Relaxed structures: Ge3Si7

In Ge3Si7, one Si atom in 21 (site 6 of 7) was replaced by B, P or As. All runs used one cell of 30 atoms, in which the atoms and the lattice relaxed.

B substituting for Si (site 6 of 7) in Ge3Si7 (Cm), 1 in 21, relaxed in LDA:
30
Lattice="6.3317 -5.7262 0.012 6.3317 5.7262 0.012 -4.5895 0 8.1414" pbc="T T T"
Si 4.555 -3.817 0.858
Si 4.591 0.014 0.934
Si 4.591 3.803 0.934
Ge 6.889 -3.817 1.283
Ge 6.935 0.002 1.265
Ge 6.935 3.815 1.265
Si 7.576 -1.92 2.516
Si 1.244 0.011 2.504
Si 7.45 1.909 2.565
Si 3.426 -3.817 2.899
Si 3.53 0.224 3.019
Si 3.53 3.594 3.019
Si 4.041 -1.853 4.045
Si 4.041 5.67 4.045
B 4.052 1.909 4.066
Si 6.332 -1.906 4.494
Si 0 -0.002 4.482
Si 6.056 1.909 4.47
Si 0.671 1.909 5.644
Si 0.547 -1.951 5.652
Si 6.879 0.043 5.664
Si 3.01 1.909 5.815
Si 2.851 -1.925 6.045
Si 9.183 0.016 6.057
Ge 3.423 0.039 7.238
Ge 3.423 3.778 7.238
Ge 3.482 -3.817 7.309
Ge -0.463 1.909 7.739
Ge -0.556 -1.875 7.76
Ge 5.776 -0.034 7.772

P substituting for Si (site 6 of 7) in Ge3Si7 (Cm), 1 in 21, relaxed in LDA:
30
Lattice="6.371 -5.8031 0.0064 6.371 5.8031 0.0064 -4.6252 0 8.1812" pbc="T T T"
Si 4.599 -3.869 0.863
Si 4.636 0.015 0.871
Si 4.636 3.854 0.871
Ge 6.935 -3.869 1.272
Ge 6.969 -0.001 1.27
Ge 6.969 3.87 1.27
Si 7.552 -1.95 2.51
Si 1.181 0.015 2.504
Si 7.534 1.934 2.507
Si 3.465 -3.869 2.896
Si 3.485 0.005 2.901
Si 3.485 3.864 2.901
Si 4.07 -1.934 4.085
Si -2.301 0 4.079
P 4.066 1.934 4.074
Si 6.367 -1.931 4.515
Si -0.004 -0.003 4.509
Si 6.351 1.934 4.528
Si 0.567 -1.928 5.705
Si 6.938 -0.007 5.712
Si 0.602 1.934 5.665
Si 2.871 -1.955 6.075
Si 9.242 0.02 6.082
Si 2.899 1.934 6.07
Ge 3.472 -3.869 7.327
Ge 3.464 -0.015 7.299
Ge 3.464 3.884 7.299
Ge -0.547 -1.924 7.803
Ge 5.824 -0.011 7.809
Ge -0.512 1.934 7.772

As substituting for Si (site 6 of 7) in Ge3Si7 (Cm), 1 in 21, relaxed in LDA:
30
Lattice="6.3936 -5.8178 0.0079 6.3936 5.8178 0.0079 -4.6397 0 8.2052" pbc="T T T"
Si 4.633 -3.879 0.867
Si 4.644 0.006 0.854
Si 4.644 3.873 0.854
Ge 6.968 -3.879 1.28
Ge 6.977 -0.001 1.281
Ge 6.977 3.88 1.281
Si 7.564 -1.946 2.519
Si 1.171 0.007 2.511
Si 7.581 1.939 2.504
Si 3.49 -3.879 2.898
Si 3.475 -0.063 2.869
Si 3.475 3.942 2.869
Si 4.088 -5.805 4.1
Si 4.088 -1.952 4.1
As 4.085 1.939 4.084
Si 6.391 -1.938 4.535
Si -0.003 -0.001 4.527
Si 6.459 1.939 4.551
Si 0.59 -1.926 5.723
Si 6.983 -0.013 5.731
Si 0.586 1.939 5.698
Si 2.892 -1.948 6.1
Si 9.286 0.009 6.108
Si 2.87 1.939 6.157
Ge 3.471 -3.879 7.348
Ge 3.482 -0.017 7.345
Ge 3.482 3.895 7.345
Ge -0.539 -1.941 7.816
Ge 5.854 0.002 7.823
Ge -0.538 1.939 7.8
